Relaxed structures: VPd8

In VPd8, one Pd atom in 24 (next to 10 Pd and 2 V) was replaced by Zn, Pt or Au. All runs used one cell of 27 atoms, in which the atoms and the lattice relaxed.

VPd8 (I4/mmm), relaxed in r2SCAN:
{"group": "I4/mmm", "cell": {"a": 8.247, "c": 3.864}, "sites": [["Pd", "8h", 0.1617, 0.1617, 0.5], ["Pd", "8i", 0, 0.3277, 0], ["V", "2a", 0, 0, 0]]}

VPd8 (I4/mmm), relaxed in PBEsol:
{"group": "I4/mmm", "cell": {"a": 8.185, "c": 3.836}, "sites": [["Pd", "8h", 0.162, 0.162, 0.5], ["Pd", "8i", 0, 0.3283, 0], ["V", "2a", 0, 0, 0]]}

VPd8 (I4/mmm), relaxed in HSE06:
{"group": "I4/mmm", "cell": {"a": 8.213, "c": 3.883}, "sites": [["Pd", "8h", 0.1614, 0.1614, 0.5], ["Pd", "8i", 0, 0.3265, 0], ["V", "2a", 0, 0, 0]]}

Zn substituting for Pd (next to 10 Pd and 2 V) in VPd8 (I4/mmm), 1 in 24, relaxed in r2SCAN:
{"group": "Fmm2", "cell": {"a": 11.437, "b": 11.728, "c": 11.733}, "sites": [["Pd", "4a", 0, 0, 0.3314], ["Pd", "8c", 0, 0.1641, 0.1604], ["Pd", "8c", 0, 0.1677, 0.8397], ["Pd", "8d", 0.1486, 0, 0.5033], ["Pd", "8d", 0.1635, 0, 0.8368], ["Pd", "8d", 0.1688, 0, 0.1625], ["Pd", "16e", 0.1578, 0.1652, 0.6628], ["Pd", "16e", 0.1643, 0.1661, 0.3359], ["Pd", "16e", 0.1647, 0.1653, 0.0005], ["V", "4a", 0, 0, 0.0023], ["V", "8c", 0, 0.1759, 0.4941], ["Zn", "4a", 0, 0, 0.6761]]}

Zn substituting for Pd (next to 10 Pd and 2 V) in VPd8 (I4/mmm), 1 in 24, relaxed in PBEsol:
{"group": "Fmm2", "cell": {"a": 11.411, "b": 11.596, "c": 11.628}, "sites": [["Pd", "4a", 0, 0, 0.3329], ["Pd", "8c", 0, 0.1647, 0.1607], ["Pd", "8c", 0, 0.1675, 0.8395], ["Pd", "8d", 0.1511, 0, 0.5029], ["Pd", "8d", 0.1641, 0, 0.8363], ["Pd", "8d", 0.1682, 0, 0.1632], ["Pd", "16e", 0.1591, 0.1653, 0.6634], ["Pd", "16e", 0.1646, 0.1656, 0.0004], ["Pd", "16e", 0.1646, 0.1662, 0.3354], ["V", "4a", 0, 0, 0.0018], ["V", "8c", 0, 0.1744, 0.4943], ["Zn", "4a", 0, 0, 0.675]]}

Zn substituting for Pd (next to 10 Pd and 2 V) in VPd8 (I4/mmm), 1 in 24, relaxed in HSE06:
{"group": "Fmm2", "cell": {"a": 11.34, "b": 11.84, "c": 11.71}, "sites": [["Pd", "4a", 0, 0, 0.672], ["Pd", "8c", 0, 0.1636, 0.8402], ["Pd", "8c", 0, 0.1679, 0.1595], ["Pd", "8d", 0.1449, 0, 0.4968], ["Pd", "8d", 0.1631, 0, 0.1614], ["Pd", "8d", 0.1695, 0, 0.8388], ["Pd", "16e", 0.1565, 0.1653, 0.338], ["Pd", "16e", 0.1631, 0.166, 0.6629], ["Pd", "16e", 0.1649, 0.1652, 0.9993], ["V", "4a", 0, 0, 0.9961], ["V", "8c", 0, 0.1801, 0.5081], ["Zn", "4a", 0, 0, 0.322]]}

Pt substituting for Pd (next to 10 Pd and 2 V) in VPd8 (I4/mmm), 1 in 24, relaxed in r2SCAN:
{"group": "Fmm2", "cell": {"a": 11.59, "b": 11.67, "c": 11.674}, "sites": [["Pd", "4a", 0, 0, 0.6606], ["Pd", "8c", 0, 0.1626, 0.836], ["Pd", "8c", 0, 0.1633, 0.1645], ["Pd", "8c", 0, 0.1644, 0.5008], ["Pd", "8d", 0.1663, 0, 0.1623], ["Pd", "8d", 0.167, 0, 0.8379], ["Pd", "16e", 0.1667, 0.1647, 0.3359], ["Pd", "16e", 0.1668, 0.1638, 0.6637], ["Pd", "16e", 0.167, 0.1608, 0.0002], ["Pt", "4a", 0, 0, 0.3417], ["V", "4a", 0, 0, 0.9993], ["V", "8d", 0.1641, 0, 0.4979]]}

Pt substituting for Pd (next to 10 Pd and 2 V) in VPd8 (I4/mmm), 1 in 24, relaxed in PBEsol:
{"group": "Fmm2", "cell": {"a": 11.508, "b": 11.582, "c": 11.584}, "sites": [["Pd", "4a", 0, 0, 0.6613], ["Pd", "8c", 0, 0.1632, 0.8357], ["Pd", "8c", 0, 0.1636, 0.1647], ["Pd", "8c", 0, 0.164, 0.5007], ["Pd", "8d", 0.1665, 0, 0.1624], ["Pd", "8d", 0.1668, 0, 0.8378], ["Pd", "16e", 0.1668, 0.1648, 0.3357], ["Pd", "16e", 0.1668, 0.1641, 0.6641], ["Pd", "16e", 0.1669, 0.1613, 0.0001], ["Pt", "4a", 0, 0, 0.3406], ["V", "4a", 0, 0, 0.9993], ["V", "8d", 0.1648, 0, 0.4984]]}

Pt substituting for Pd (next to 10 Pd and 2 V) in VPd8 (I4/mmm), 1 in 24, relaxed in HSE06:
{"group": "Fmm2", "cell": {"a": 11.558, "b": 11.633, "c": 11.694}, "sites": [["Pd", "4a", 0, 0, 0.3399], ["Pd", "8c", 0, 0.1653, 0.8369], ["Pd", "8c", 0, 0.1675, 0.1625], ["Pd", "8d", 0.1615, 0, 0.1631], ["Pd", "8d", 0.1633, 0, 0.8359], ["Pd", "8d", 0.1643, 0, 0.4992], ["Pd", "16e", 0.1597, 0.167, 0.9997], ["Pd", "16e", 0.1632, 0.167, 0.3372], ["Pd", "16e", 0.1646, 0.1665, 0.6633], ["Pt", "4a", 0, 0, 0.6577], ["V", "4a", 0, 0, 0.0006], ["V", "8c", 0, 0.1625, 0.503]]}

Au substituting for Pd (next to 10 Pd and 2 V) in VPd8 (I4/mmm), 1 in 24, relaxed in r2SCAN:
{"group": "Fmm2", "cell": {"a": 11.647, "b": 11.658, "c": 11.697}, "sites": [["Au", "4a", 0, 0, 0.3339], ["Pd", "4a", 0, 0, 0.6628], ["Pd", "8c", 0, 0.1606, 0.5003], ["Pd", "8c", 0, 0.1642, 0.8365], ["Pd", "8c", 0, 0.165, 0.1624], ["Pd", "8d", 0.1665, 0, 0.8388], ["Pd", "8d", 0.1677, 0, 0.1603], ["Pd", "16e", 0.1665, 0.1637, 0.6636], ["Pd", "16e", 0.1666, 0.1621, 0.9998], ["Pd", "16e", 0.1675, 0.1643, 0.3363], ["V", "4a", 0, 0, 0.9973], ["V", "8d", 0.1717, 0, 0.5053]]}

Au substituting for Pd (next to 10 Pd and 2 V) in VPd8 (I4/mmm), 1 in 24, relaxed in PBEsol:
{"group": "Fmm2", "cell": {"a": 11.542, "b": 11.582, "c": 11.611}, "sites": [["Au", "4a", 0, 0, 0.3343], ["Pd", "4a", 0, 0, 0.6628], ["Pd", "8c", 0, 0.1612, 0.5004], ["Pd", "8c", 0, 0.1645, 0.8361], ["Pd", "8c", 0, 0.1653, 0.1629], ["Pd", "8d", 0.1665, 0, 0.8384], ["Pd", "8d", 0.1676, 0, 0.1606], ["Pd", "16e", 0.1666, 0.1641, 0.664], ["Pd", "16e", 0.1666, 0.1623, 0.9998], ["Pd", "16e", 0.1675, 0.1647, 0.3359], ["V", "4a", 0, 0, 0.9981], ["V", "8d", 0.171, 0, 0.5044]]}

Au substituting for Pd (next to 10 Pd and 2 V) in VPd8 (I4/mmm), 1 in 24, relaxed in HSE06:
{"group": "Fmm2", "cell": {"a": 11.547, "b": 11.786, "c": 11.651}, "sites": [["Au", "4a", 0, 0, 0.332], ["Pd", "4a", 0, 0, 0.6636], ["Pd", "8c", 0, 0.166, 0.8388], ["Pd", "8c", 0, 0.1682, 0.1605], ["Pd", "8d", 0.1594, 0, 0.5], ["Pd", "8d", 0.164, 0, 0.8379], ["Pd", "8d", 0.1642, 0, 0.161], ["Pd", "16e", 0.1619, 0.1668, 0.9997], ["Pd", "16e", 0.1629, 0.1663, 0.6624], ["Pd", "16e", 0.1634, 0.1675, 0.337], ["V", "4a", 0, 0, 0.9919], ["V", "8c", 0, 0.1745, 0.5099]]}
